Relaxed structures: MgZrTiO5

One point defect at a time was put into MgZrTiO5: O vacancy (site 5 of 10); Ti vacancy (site 2 of 2). The perfect cell has 48 atoms. Its lattice was held, and the atoms relaxed.

MgZrTiO5 (Cm), relaxed in HSE06:
{"group": "Cm", "cell": {"a": 10.084, "b": 3.823, "c": 10.228, "beta": 90.97}, "sites": [["Mg", "2a", 0.1412, 0, 0.4204], ["Mg", "2a", 0.3568, 0.5, 0.9515], ["O", "2a", 0.0437, 0, 0.8962], ["O", "2a", 0.0497, 0, 0.6124], ["O", "2a", 0.1794, 0.5, 0.0865], ["O", "2a", 0.2052, 0.5, 0.4072], ["O", "2a", 0.2575, 0, 0.2338], ["O", "2a", 0.2608, 0.5, 0.75], ["O", "2a", 0.2896, 0, 0.9423], ["O", "2a", 0.3068, 0, 0.5789], ["O", "2a", 0.4513, 0.5, 0.3731], ["O", "2a", 0.458, 0.5, 0.1258], ["Ti", "2a", 0.1349, 0, 0.0632], ["Ti", "2a", 0.3175, 0.5, 0.247], ["Zr", "2a", 0.1848, 0, 0.7605], ["Zr", "2a", 0.3627, 0.5, 0.5513]]}

MgZrTiO5 (Cm), relaxed in PBEsol:
{"group": "Cm", "cell": {"a": 10.091, "b": 3.828, "c": 10.213, "beta": 90.97}, "sites": [["Mg", "2a", 0.1415, 0, 0.4213], ["Mg", "2a", 0.3565, 0.5, 0.9511], ["O", "2a", 0.0435, 0, 0.895], ["O", "2a", 0.05, 0, 0.6123], ["O", "2a", 0.1791, 0.5, 0.0859], ["O", "2a", 0.2045, 0.5, 0.4078], ["O", "2a", 0.2567, 0, 0.2342], ["O", "2a", 0.2622, 0.5, 0.7504], ["O", "2a", 0.2907, 0, 0.9423], ["O", "2a", 0.3064, 0, 0.5783], ["O", "2a", 0.4514, 0.5, 0.3729], ["O", "2a", 0.4582, 0.5, 0.1261], ["Ti", "2a", 0.1349, 0, 0.0632], ["Ti", "2a", 0.316, 0.5, 0.2472], ["Zr", "2a", 0.1859, 0, 0.7605], ["Zr", "2a", 0.3626, 0.5, 0.5515]]}

A neutral O vacancy (site 5 of 10) in MgZrTiO5 (Cm), 48-atom cell, relaxed in HSE06:
47
Lattice="5.0417 -5.7352 -0.0431 -5.0417 -5.7352 0.0431 0.0861 0 -10.2278" pbc="T T T"
Mg 1.527 -7.645 -9.742
Mg -3.556 -5.735 -9.67
O 2.193 -5.735 -9.651
Mg 1.527 -3.825 -9.742
O -2.818 -7.616 -9.635
O -2.818 -3.854 -9.635
O 4.659 -5.735 -9.2
O -0.351 -7.637 -9.148
O -0.351 -3.833 -9.148
Zr -1.788 -7.634 -7.763
Zr 3.218 -5.735 -7.81
Zr -1.788 -3.836 -7.763
O 2.474 -7.661 -7.7
O -2.584 -5.735 -7.651
O 2.474 -3.809 -7.7
O -0.45 -7.631 -6.251
O 4.579 -5.735 -6.318
O -0.45 -3.839 -6.251
O -3.05 -7.642 -5.897
O 1.997 -5.735 -5.929
O -3.05 -3.829 -5.897
Zr 1.433 -7.655 -5.648
Zr -3.633 -5.735 -5.611
Zr 1.433 -3.815 -5.648
Mg -1.378 -7.636 -4.292
Mg 3.635 -5.735 -4.336
Mg -1.378 -3.835 -4.292
O 3.009 -7.667 -4.187
O -2.041 -5.735 -4.152
O 3.009 -3.803 -4.187
O 0.528 -7.665 -3.819
O -4.541 -5.735 -3.79
O 0.528 -3.805 -3.819
Ti 1.868 -7.642 -2.538
Ti -3.172 -5.735 -2.519
O 2.451 -5.735 -2.453
Ti 1.868 -3.828 -2.538
O -2.536 -7.601 -2.321
O -2.536 -3.87 -2.321
O 0.447 -7.627 -1.291
O 0.447 -3.843 -1.291
O -4.613 -5.735 -1.237
O 3.217 -7.617 -0.93
O 3.217 -3.854 -0.93
Ti 3.696 -5.735 -0.685
Ti -1.344 -7.704 -0.635
Ti -1.344 -3.766 -0.635

A neutral O vacancy (site 5 of 10) in MgZrTiO5 (Cm), 48-atom cell, relaxed in PBEsol:
47
Lattice="5.0451 -5.7418 -0.043 -5.0451 -5.7418 0.043 0.0861 0 -10.2131" pbc="T T T"
Mg 1.53 -7.656 -9.719
Mg -3.558 -5.742 -9.661
Mg 1.53 -3.828 -9.719
O -2.825 -7.622 -9.625
O 2.179 -5.742 -9.64
O -2.825 -3.862 -9.625
O 4.665 -5.742 -9.173
O -0.348 -7.663 -9.117
O -0.348 -3.82 -9.117
Zr 3.209 -5.742 -7.804
O 2.459 -7.671 -7.693
Zr -1.802 -7.643 -7.747
Zr -1.802 -3.841 -7.747
O 2.459 -3.812 -7.693
O -2.604 -5.742 -7.644
O 4.575 -5.742 -6.307
O -0.455 -7.634 -6.24
O -0.455 -3.849 -6.24
O -3.051 -7.651 -5.884
O 2 -5.742 -5.917
O -3.051 -3.833 -5.884
Zr 1.435 -7.663 -5.64
Zr -3.639 -5.742 -5.612
Zr 1.435 -3.821 -5.64
Mg -1.381 -7.644 -4.294
Mg 3.632 -5.742 -4.334
Mg -1.381 -3.839 -4.294
O 3.021 -7.677 -4.191
O -2.036 -5.742 -4.159
O 3.021 -3.807 -4.191
O 0.528 -7.672 -3.808
O -4.548 -5.742 -3.783
O 0.528 -3.812 -3.808
Ti 1.889 -7.663 -2.535
Ti -3.162 -5.742 -2.533
O 2.471 -5.742 -2.453
Ti 1.889 -3.821 -2.535
O -2.526 -7.607 -2.328
O -2.526 -3.877 -2.328
O 0.443 -7.639 -1.287
O 0.443 -3.845 -1.287
O -4.621 -5.742 -1.248
O 3.224 -7.627 -0.912
O 3.224 -3.856 -0.912
Ti 3.698 -5.742 -0.694
Ti -1.338 -7.745 -0.625
Ti -1.338 -3.739 -0.625

A neutral O vacancy (site 5 of 10) in MgZrTiO5 (Cm), 48-atom cell, relaxed in r2SCAN:
47
Lattice="5.0477 -5.7529 -0.0423 -5.0477 -5.7529 0.0423 0.0843 0 -10.2512" pbc="T T T"
Mg 1.534 -7.673 -9.759
Mg 1.534 -3.833 -9.759
O -2.827 -7.632 -9.667
Mg -3.564 -5.753 -9.685
O 2.18 -5.753 -9.68
O -2.827 -3.873 -9.667
O -0.343 -7.676 -9.154
O 4.667 -5.753 -9.207
O -0.343 -3.83 -9.154
Zr -1.799 -7.658 -7.781
Zr 3.209 -5.753 -7.833
Zr -1.799 -3.848 -7.781
O 2.459 -7.687 -7.729
O -2.604 -5.753 -7.678
O 2.459 -3.819 -7.729
O -0.467 -7.65 -6.254
O 4.567 -5.753 -6.324
O -0.467 -3.856 -6.254
O -3.064 -7.665 -5.906
O 1.99 -5.753 -5.937
O -3.064 -3.84 -5.906
Zr 1.426 -7.679 -5.66
Zr 1.426 -3.827 -5.66
Zr -3.649 -5.753 -5.627
Mg -1.387 -7.659 -4.304
Mg 3.631 -5.753 -4.35
Mg -1.387 -3.847 -4.304
O 3.022 -7.691 -4.207
O -2.036 -5.753 -4.173
O 3.022 -3.815 -4.207
O 0.523 -7.689 -3.821
O -4.556 -5.753 -3.795
O 0.523 -3.817 -3.821
Ti 1.886 -7.673 -2.547
Ti -3.166 -5.753 -2.536
O 2.474 -5.753 -2.468
Ti 1.886 -3.833 -2.547
O -2.522 -7.625 -2.342
O -2.522 -3.881 -2.342
O 0.458 -7.652 -1.286
O 0.458 -3.854 -1.286
O -4.606 -5.753 -1.237
O 3.227 -7.64 -0.92
O 3.227 -3.865 -0.92
Ti 3.703 -5.753 -0.692
Ti -1.334 -7.746 -0.634
Ti -1.334 -3.76 -0.634

A neutral Ti vacancy (site 2 of 2) in MgZrTiO5 (Cm), 48-atom cell, spin-polarized, relaxed in HSE06:
47
Lattice="5.0417 -5.7352 -0.0431 -5.0417 -5.7352 0.0431 0.0861 0 -10.2278" pbc="T T T"
Mg 1.513 -7.725 -9.726
Mg 1.513 -3.74 -9.726
O -2.839 -7.617 -9.627
Mg -3.381 -5.732 -9.607
O 2.077 -5.732 -9.553
O -2.839 -3.848 -9.627
O 4.693 -5.732 -9.316
O -0.324 -7.807 -9.132
O -0.324 -3.658 -9.132
Zr -1.738 -7.714 -7.798
Zr -1.738 -3.751 -7.798
O 2.583 -7.571 -7.712
O -2.462 -5.732 -7.711
Zr 3.384 -5.732 -7.688
O 2.583 -3.894 -7.712
O 1.722 -9.502 -6.254
O 1.722 -1.963 -6.254
O -0.578 -7.511 -6.17
O -0.578 -3.954 -6.17
O 4.607 -5.732 -6.052
O 1.966 -5.732 -5.961
Zr -3.458 -5.732 -5.859
Zr 1.338 -7.653 -5.663
Zr 1.338 -3.812 -5.663
O -2.231 -5.732 -4.386
Mg 3.407 -5.732 -4.413
O 2.976 -7.676 -4.281
O 2.976 -3.789 -4.281
Mg -1.406 -7.563 -4.134
Mg -1.406 -3.902 -4.134
O 0.529 -7.709 -3.808
O 0.529 -3.755 -3.808
O -4.616 -5.732 -3.005
Ti 1.923 -7.688 -2.528
O 2.53 -5.732 -2.453
Ti 1.923 -3.777 -2.528
O -2.353 -7.816 -2.323
O -2.353 -3.649 -2.323
O -4.506 -5.732 -1.826
O 0.469 -7.661 -1.288
O 0.469 -3.804 -1.288
O 3.199 -7.572 -0.815
O 3.199 -3.893 -0.815
Ti -1.339 -7.581 -0.697
Ti -1.339 -3.884 -0.697
O -1.603 -5.732 -0.638
Ti 3.332 -5.732 -0.504

A neutral Ti vacancy (site 2 of 2) in MgZrTiO5 (Cm), 48-atom cell, spin-polarized, relaxed in PBEsol:
47
Lattice="5.0451 -5.7418 -0.043 -5.0451 -5.7418 0.043 0.0861 0 -10.2131" pbc="T T T"
Mg 1.53 -7.722 -9.702
Mg 1.53 -3.756 -9.702
O -2.838 -7.629 -9.614
Mg -3.379 -5.739 -9.638
O -2.838 -3.849 -9.614
O 2.092 -5.739 -9.546
O 4.712 -5.739 -9.3
O -0.312 -7.826 -9.102
O -0.312 -3.652 -9.102
Zr -1.745 -7.72 -7.786
Zr -1.745 -3.758 -7.786
O 2.574 -7.582 -7.708
O -2.475 -5.739 -7.707
Zr 3.385 -5.739 -7.694
O 2.574 -3.896 -7.708
O 1.719 -9.509 -6.238
O 1.719 -1.969 -6.238
O -0.59 -7.483 -6.145
O 4.61 -5.739 -6.052
O -0.59 -3.996 -6.145
O 1.979 -5.739 -5.963
Zr -3.475 -5.739 -5.861
Zr 1.341 -7.651 -5.656
Zr 1.341 -3.827 -5.656
Mg 3.443 -5.739 -4.386
O 2.982 -7.686 -4.284
O -2.266 -5.739 -4.346
O 2.982 -3.793 -4.284
Mg -1.413 -7.574 -4.139
Mg -1.413 -3.904 -4.139
O 0.528 -7.714 -3.798
O 0.528 -3.764 -3.798
O -4.661 -5.739 -3.018
Ti 1.934 -7.694 -2.523
O 2.538 -5.739 -2.45
Ti 1.934 -3.784 -2.523
O -2.347 -7.82 -2.322
O -2.347 -3.659 -2.322
O -4.621 -5.739 -1.795
O 0.479 -7.668 -1.284
O 0.479 -3.81 -1.284
O 3.218 -7.588 -0.81
O 3.218 -3.89 -0.81
Ti -1.336 -7.596 -0.696
Ti -1.336 -3.882 -0.696
O -1.595 -5.739 -0.636
Ti 3.368 -5.739 -0.526

A neutral Ti vacancy (site 2 of 2) in MgZrTiO5 (Cm), 48-atom cell, spin-polarized, relaxed in r2SCAN:
47
Lattice="5.0477 -5.7529 -0.0423 -5.0477 -5.7529 0.0423 0.0843 0 -10.2512" pbc="T T T"
Mg 1.527 -7.738 -9.741
O -2.845 -7.646 -9.653
Mg -3.376 -5.75 -9.654
O -2.845 -3.855 -9.653
Mg 1.527 -3.762 -9.741
O 2.088 -5.75 -9.59
O 4.718 -5.75 -9.334
O -0.311 -7.83 -9.136
O -0.311 -3.671 -9.136
Zr -1.745 -7.736 -7.817
Zr -1.745 -3.764 -7.817
O 2.577 -7.593 -7.741
O -2.476 -5.75 -7.738
Zr 3.391 -5.75 -7.714
O 2.577 -3.907 -7.741
O 1.7 -9.529 -6.272
O 1.7 -1.972 -6.272
O -0.603 -7.51 -6.162
O -0.603 -3.99 -6.162
O 4.605 -5.75 -6.061
O 1.968 -5.75 -5.972
Zr -3.474 -5.75 -5.875
Zr 1.329 -7.671 -5.675
Zr 1.329 -3.829 -5.675
O -2.251 -5.75 -4.374
Mg 3.423 -5.75 -4.412
O 2.983 -7.703 -4.297
O 2.983 -3.797 -4.297
Mg -1.414 -7.587 -4.144
Mg -1.414 -3.913 -4.144
O 0.523 -7.732 -3.809
O 0.523 -3.769 -3.809
O -4.641 -5.75 -3.038
Ti 1.933 -7.711 -2.534
O 2.543 -5.75 -2.466
Ti 1.933 -3.789 -2.534
O -2.352 -7.831 -2.332
O -2.352 -3.669 -2.332
O -4.558 -5.75 -1.831
O 0.483 -7.681 -1.282
O 0.483 -3.82 -1.282
O 3.222 -7.601 -0.816
O 3.222 -3.9 -0.816
Ti -1.337 -7.608 -0.7
Ti -1.337 -3.892 -0.7
O -1.605 -5.75 -0.634
Ti 3.367 -5.75 -0.521
